Crystal record: LaPdGa2Ge (Imm2)

LaPdGa2Ge was derived from LaPdGa2Si (Imm2) by replacing Si by Ge.

Method
VASP relaxed the cell in r2SCAN, with PBE PAW potentials (Ga_d, Ge_d, Pd, La), a 500 eV cutoff, Gaussian smearing of 0.1 eV. A copy was also relaxed with PBEsol (VASP) and the machine-learned potential SevenNet-0.

Computing times, on virtual CPUs of a shared Intel Xeon server
Method | k-points | One run
r2SCAN (VASP) | 10×10×10 | not given
r2SCAN (GPAW) | 10×10×10 | 3.5 min on 6 CPUs
PBEsol (VASP) | 10×10×10 | not given
v2-sregTM (VASP) | 10×10×10 | not given
SCAN (VASP) | 10×10×10 | not given
SevenNet-0 | n/a | under 1 s on 1 CPU
PBEsol+DMFT (w2dynamics) | 8×8×8 | not given
One run is the wall time to compute the 5-atom cell from scratch, at fixed geometry with those k-points, plus any analysis of its bands, orbitals and charges, which differs between methods. DMFT's k-points and times are for primitive cells, which can have fewer atoms, and one run covers its bands and all the iterations of its loop.

The density of states is a broadened average over interpolated bands, and can be 20% or more from the value at the Fermi level itself.

Properties
Property | r2SCAN | PBEsol | SevenNet-0
Formation energy (eV/atom) | −0.776 | −0.754 | −0.716
Volume per atom (Å³) | 19.57 | 19.05 | 20.11
Density of states within 0.4 eV of E_F (states/eV per atom) | 0.25 | 0.27 | n/a

It has no band gap in r2SCAN. Dynamical mean-field theory (PBEsol+DMFT in w2dynamics; U = 5.1 eV and J = 0.7 eV on Pd d; no 4f states) describes the paramagnet at 600 K. Such results depend on U and J. The paramagnet is a Fermi liquid. It has a mass enhancement of 1.0 and no large unscreened d moment.

Stability
At 0 K, SevenNet-0 finds it unstable, with imaginary vibration at the zone centre (down to 56i cm⁻¹).

Structure
The crystal is orthorhombic (Imm2). Its primitive cell in fractional coordinates:
a, b, c = 4.229, 4.31, 6.159 Å; α, β, γ = 110.48°, 110.08°, 90°
Ge 0.6134 0.6134 0.2269
Ga 0.3784 0.3784 0.7568
Ga 0.2527 0.7527 0.5053
Pd 0.7452 0.2452 0.4905
La 0.9986 0.9986 0.9973